Relaxed structures: CaCrO4

In CaCrO4, a fraction x of the Cr atoms was replaced by W. Every composition used one cell of 12 atoms with 2 of these sites, and the atoms and the lattice relaxed.

CaWO4 (I41/amd), relaxed in PBE (VASP):
{"group": "I4_1/amd", "origin": 2, "cell": {"a": 7.458, "c": 6.738}, "sites": [["Ca", "4b", 0, 0.25, 0.375], ["O", "16h", 0, 0.0599, 0.7108], ["W", "4a", 0, 0.25, 0.875]]}
